Mn3NiGe2O8 (Imma)

The starting structure is that of Mn2GeO4 (Imma), with the Mn on one of its sites replaced by Ni.

VASP relaxed the atoms and the lattice in PBE+U, with PBE PAW potentials (O, Mn_pv, Ni_pv, Ge_d), a 520 eV cutoff, Gaussian smearing of 0.05 eV, U = 3.9 eV on Mn d, U = 6.2 eV on Ni d and 5×5×5 k-points along the computed cell's own vectors. r2SCAN was run once at that geometry, with no U, from the same starting spins. The spins are collinear and spin–orbit coupling is left out, so no moment has an orbital part. An atom's moment is the part within a sphere round it, so the atoms' moments needn't add up to the cell's. In a test, such moments on V to Ni lay typically 0.2 to 0.4 μB from measured ordered moments. In a test, a search of spin orders like the one below ended with antiparallel spins for three in four known antiferromagnets, and with parallel ones for seven in eight ferromagnets.

Computing times, on virtual CPUs of a shared server
Method | k-points | Work | Runs | Total CPU time
PBE+U (VASP) | 5×5×5 | 1 cell of 28 atoms, relaxed | 6 | 9.8 h
r2SCAN (VASP) | 5×5×5 | 1 cell of 28 atoms, fixed geometry | 1 | 2.8 h
A total includes any relaxation, mostly from another method's geometry, and further runs for band edges, spin states, other properties or references, whose cells and meshes can differ.

The PBE+U formation energy is against the pure elements, each relaxed by the same method but with no U on Mn or Ni. It includes the fitted corrections of Wang et al. (2021) that the Materials Project uses: −0.687 eV for each O, −1.668 eV for each Mn and −2.541 eV for each Ni. In a test on known compounds, such values lay typically 0.05 eV per atom from measured enthalpies, and over 0.18 in one case of ten. It doesn't show whether the crystal is stable against other compounds.

Property | Method and value
Net spin moment of the 28-atom cell | PBE+U gives 6.00 μB, r2SCAN gives 6.00 μB
Formation energy | PBE+U gives −1.980 eV/atom
Volume | PBE+U gives 11.49 Å³ per atom

In PBE+U the state given has antiparallel spins that don't cancel, and a gap at the computed k-points. Its spins started with sizes of 5 μB on Mn and 3 μB on Ni. The crystal was first relaxed from a start with parallel spins, and two other patterns of signs were then tried at that geometry. The lower lay 29 meV per atom of Mn or Ni below the first state, so it was relaxed in its turn and is the one given. The first had parallel spins, with a net moment of 34.00 μB for this cell. An order that wasn't tried may lie lower. The relaxation kept the symmetry of the atoms and their starting spins. Any distortions of under 0.02 Å were then averaged out.

The crystal is orthorhombic (Imma). Its 28-atom cell in extended XYZ format, in Å:
28
Lattice="-3.0008 6.1015 4.3945 3.0008 -6.1015 4.3945 3.0008 6.1015 -4.3945" pbc="T T T"
O 1.48 -1.454 4.351
O 1.48 1.454 4.438
O 1.52 1.454 -0.044
O -1.48 4.647 4.438
O 1.52 7.556 0.044
O 1.52 4.647 -0.044
O 1.48 4.647 4.438
O 4.481 1.454 -0.044
O 3.001 -0.094 2.237
O 0 6.195 2.157
O 0 0.094 6.632
O 3.001 6.008 -2.237
O 0 3.051 1.892
O 3.001 3.051 2.502
O 3.001 3.051 -1.92
O 0 3.051 6.315
Mn 3.001 -3.051 4.118
Mn 0 9.152 0.277
Mn 1.5 1.553 2.197
Mn -1.5 4.549 2.197
Mn 1.5 7.654 -2.197
Mn 1.5 4.549 2.197
Ni 0 0 0
Ni 0 6.102 0
Ge 0 1.421 5.439
Ge 3.001 4.681 -1.045
Ge 3.001 -1.421 1.045
Ge 0 7.522 3.35

Spin moments in μB, in the same order of atoms:
PBE+U: 0.00 0.00 0.00 0.00 −0.02 −0.02 −0.02 −0.02 −0.02 −0.02 −0.02 −0.02 0.02 0.02 0.00 0.00 4.62 4.62 4.60 4.60 −4.59 −4.59 −1.79 −1.79 0.00 0.00 0.00 0.00
r2SCAN: 0.01 0.01 0.01 0.01 −0.04 −0.04 −0.04 −0.04 −0.03 −0.03 −0.03 −0.03 0.03 0.03 0.01 0.01 4.53 4.53 4.51 4.51 −4.50 −4.50 −1.67 −1.67 0.01 0.01 0.01 0.01